Crystal record: PtPdIr2Si4 (Pm)

PtPdIr2Si4 was built from PtPdNi2Si4 (Pm; itself made from PtSi by substitution) by replacing Ni by Ir.

How was it computed?
PBE: plane-wave DFT, gave the structure
PET-OMat-S: machine-learned potential, relaxed for itself

Computing times, on virtual CPUs of a shared Intel Xeon (Granite Rapids) server
Method | k-points | One run
PBE | 7×11×7 | 3 min on 1 CPU
r2SCAN | 7×11×7 | 1.9 min on 2 CPUs
PET-OMat-S | n/a | under 1 s on 1 CPU
One run is the wall time to compute the 8-atom cell from scratch, at fixed geometry with those k-points, plus any analysis of its bands, orbitals and charges, which differs between methods.

The density of states is a broadened average over interpolated bands, and can be 20% or more from the value at the Fermi level itself.

Where are the atoms?
The crystal is monoclinic, Pm (No. 6), with a = 5.475 Å, b = 3.564 Å, c = 6.101 Å, β = 90.7°. Its sites are Si 1a (0.695, 0, 0.081), 1b (0.302, 1/2, 0.918), 1a (0.166, 0, 0.424), 1b (0.834, 1/2, 0.578); Ir 1a (0.001, 0, 0.802), 1b (0.001, 1/2, 0.202); Pd 1a (0.501, 0, 0.697); Pt 1b (0.501, 1/2, 0.297).

What does the calculation predict?
Method | Formation energy (eV/atom) | Volume per atom (Å³) | Bulk modulus (GPa) | Density of states at E_F (states/eV per atom)
PBE | −0.691 | 14.88 | n/a | 0.14
PET-OMat-S | −0.686 | 14.90 | 186 | n/a

It has no band gap in PBE.

What is known of its stability?
At 0 K, PET-OMat-S finds no imaginary vibration in a supercell of 64 atoms.